Relaxed structures: Co

Films of Co with (111) faces were cut to different thicknesses. Each has the bulk's composition, and bare surfaces. The in-plane lattice was held at the bulk's, and all atoms relaxed.

The (111) surface of Co (Fm-3m), 12.2 Å film, spin-polarized, relaxed in PBE (GPAW):
6
Lattice="2.4949 0 0 -1.2475 2.1607 0 0 0 23.1695" pbc="T T F"
Co 0 1.44 6.533
Co 1.247 0.72 8.503
Co 0 0 10.581
Co 0 1.44 12.589
Co 1.247 0.72 14.667
Co 0 0 16.637
